Relaxed structures: Sc2ZrN2

In Sc2ZrN2, a fraction x of the Zr atoms was replaced by Hf. Every composition used one cell of 10 atoms with 2 of these sites, and the atoms and the lattice relaxed.

Sc2ZrN2 (started in Immm), relaxed in TM (VASP):
{"group": "C2/m", "cell": {"a": 5.526, "b": 9.8, "c": 3.219, "beta": 125.61}, "sites": [["N", "4h", 0, 0.1655, 0.5], ["Sc", "4g", 0, 0.319, 0], ["Zr", "2a", 0, 0, 0]]}

Sc4HfZrN4 (C2/m), relaxed in PBEsol (our DFT code):
{"group": "C2/m", "cell": {"a": 5.475, "b": 9.695, "c": 5.475, "beta": 108.93}, "sites": [["Hf", "2a", 0, 0, 0], ["N", "8j", 0.2468, 0.1643, 0.2473], ["Sc", "4g", 0, 0.3185, 0], ["Sc", "4h", 0, 0.1823, 0.5], ["Zr", "2d", 0, 0.5, 0.5]]}

Sc4HfZrN4 (C2/m), relaxed in TM (VASP):
{"group": "C2/m", "cell": {"a": 5.522, "b": 9.737, "c": 5.52, "beta": 109.01}, "sites": [["Hf", "2a", 0, 0, 0], ["N", "8j", 0.2458, 0.1637, 0.2463], ["Sc", "4g", 0, 0.32, 0], ["Sc", "4h", 0, 0.181, 0.5], ["Zr", "2d", 0, 0.5, 0.5]]}

Sc4HfZrN4 (C2/m), relaxed in HSE06 (our DFT code):
{"group": "C2/m", "cell": {"a": 5.496, "b": 9.76, "c": 5.496, "beta": 108.68}, "sites": [["Hf", "2a", 0, 0, 0], ["N", "8j", 0.2462, 0.1642, 0.2467], ["Sc", "4g", 0, 0.3181, 0], ["Sc", "4h", 0, 0.1829, 0.5], ["Zr", "2d", 0, 0.5, 0.5]]}

Sc2HfN2 (started in Immm), relaxed in TM (VASP):
{"group": "C2/m", "cell": {"a": 5.513, "b": 9.679, "c": 3.189, "beta": 125.31}, "sites": [["Hf", "2a", 0, 0, 0], ["N", "4h", 0, 0.1619, 0.5], ["Sc", "4g", 0, 0.3198, 0]]}
